Relaxed structures: PtSnS

In PtSnS, every Sn atom was replaced by Si, Ge or Pb. Each began in the structure of PtSnS, and the atoms and the lattice relaxed within its symmetry.

PtSnS (Pca21), relaxed in r2SCAN (our DFT code):
{"group": "Pca2_1", "cell": {"a": 6.167, "b": 6.172, "c": 6.144}, "sites": [["Pt", "4a", 0.0072, 0.2358, 0.9996], ["S", "4a", 0.1195, 0.1278, 0.3785], ["Sn", "4a", 0.1165, 0.6334, 0.1128]]}

PtSnS (Pca21), relaxed in PBEsol (our DFT code):
{"group": "Pca2_1", "cell": {"a": 6.117, "b": 6.123, "c": 6.095}, "sites": [["Pt", "4a", 0.0111, 0.231, 0.0001], ["S", "4a", 0.1195, 0.1267, 0.3768], ["Sn", "4a", 0.1188, 0.6323, 0.114]]}

PtSnS (Pca21), relaxed in SCAN (VASP):
{"group": "Pca2_1", "cell": {"a": 6.12, "b": 6.123, "c": 6.1}, "sites": [["Pt", "4a", 0.0081, 0.2347, 0.999], ["S", "4a", 0.1195, 0.1273, 0.3775], ["Sn", "4a", 0.119, 0.6316, 0.1144]]}

PtSiS (Pca21), relaxed in SCAN (VASP):
{"group": "Pca2_1", "cell": {"a": 5.765, "b": 5.835, "c": 5.719}, "sites": [["Pt", "4a", 0.0096, 0.7411, 0.4946], ["S", "4a", 0.1112, 0.1399, 0.39], ["Si", "4a", 0.1095, 0.6317, 0.1063]]}

PtGeS (Pca21), relaxed in SCAN (VASP):
{"group": "Pca2_1", "cell": {"a": 5.86, "b": 5.894, "c": 5.833}, "sites": [["Ge", "4a", 0.1157, 0.6299, 0.1111], ["Pt", "4a", 0.0019, 0.7514, 0.4957], ["S", "4a", 0.114, 0.1355, 0.3842]]}

PtPbS (Pca21), relaxed in PBEsol (our DFT code):
{"group": "Pca2_1", "cell": {"a": 6.239, "b": 6.202, "c": 6.227}, "sites": [["Pb", "4a", 0.127, 0.6324, 0.1199], ["Pt", "4a", 0.0228, 0.2178, 0.0014], ["S", "4a", 0.1213, 0.1227, 0.3696]]}

PtPbS (Pca21), relaxed in SCAN (VASP):
{"group": "Pca2_1", "cell": {"a": 6.228, "b": 6.195, "c": 6.221}, "sites": [["Pb", "4a", 0.1273, 0.6304, 0.1207], ["Pt", "4a", 0.0188, 0.222, 0.9997], ["S", "4a", 0.121, 0.123, 0.3705]]}

PtPbS (Pca21), held on the lattice of PtSnS, relaxed in r2SCAN (our DFT code):
{"group": "Pca2_1", "cell": {"a": 6.166, "b": 6.172, "c": 6.145}, "sites": [["Pb", "4a", 0.1257, 0.6307, 0.1187], ["Pt", "4a", 0.0199, 0.2209, 0.0007], ["S", "4a", 0.1205, 0.1232, 0.3714]]}

PtPbS (Pca21), held on the lattice of PtSnS, relaxed in PBEsol (our DFT code):
{"group": "Pca2_1", "cell": {"a": 6.117, "b": 6.123, "c": 6.095}, "sites": [["Pb", "4a", 0.127, 0.6301, 0.1192], ["Pt", "4a", 0.0229, 0.2172, 0.0013], ["S", "4a", 0.1203, 0.1222, 0.3704]]}

PtPbS (Pca21), held on the lattice of PtSnS, relaxed in SCAN (VASP):
{"group": "Pca2_1", "cell": {"a": 6.12, "b": 6.123, "c": 6.1}, "sites": [["Pb", "4a", 0.1276, 0.6288, 0.1205], ["Pt", "4a", 0.0199, 0.2208, 0], ["S", "4a", 0.1207, 0.1219, 0.3705]]}
